Relaxed structures: Al4C3

A uniaxial stress strained Al4C3 along [0001]. Positive strain is tensile. The atoms and the rest of the lattice relaxed, so that the only stress is the imposed one.

Al4C3 (R-3m), -2% uniaxial strain along [0001], relaxed in PBE (ABINIT):
{"group": "R-3m", "cell": {"a": 3.365, "c": 24.629}, "sites": [["Al", "6c", 0, 0, 0.1298], ["Al", "6c", 0, 0, 0.2937], ["C", "3a", 0, 0, 0], ["C", "6c", 0, 0, 0.2164]]}

Al4C3 (R-3m), -1% uniaxial strain along [0001], relaxed in PBE (ABINIT):
{"group": "R-3m", "cell": {"a": 3.36, "c": 24.88}, "sites": [["Al", "6c", 0, 0, 0.1299], ["Al", "6c", 0, 0, 0.2936], ["C", "3a", 0, 0, 0], ["C", "6c", 0, 0, 0.2165]]}

Al4C3 (R-3m), +1% uniaxial strain along [0001], relaxed in PBE (ABINIT):
{"group": "R-3m", "cell": {"a": 3.352, "c": 25.382}, "sites": [["Al", "6c", 0, 0, 0.1299], ["Al", "6c", 0, 0, 0.2935], ["C", "3a", 0, 0, 0], ["C", "6c", 0, 0, 0.2169]]}

Al4C3 (R-3m), +2% uniaxial strain along [0001], relaxed in PBE (ABINIT):
{"group": "R-3m", "cell": {"a": 3.348, "c": 25.634}, "sites": [["Al", "6c", 0, 0, 0.1299], ["Al", "6c", 0, 0, 0.2935], ["C", "3a", 0, 0, 0], ["C", "6c", 0, 0, 0.2172]]}

Al4C3 (R-3m), +2% uniaxial strain along [0001], other dimensions held, relaxed in PBE (ABINIT):
{"group": "R-3m", "cell": {"a": 3.356, "c": 25.634}, "sites": [["Al", "6c", 0, 0, 0.1299], ["Al", "6c", 0, 0, 0.2935], ["C", "3a", 0, 0, 0], ["C", "6c", 0, 0, 0.2171]]}
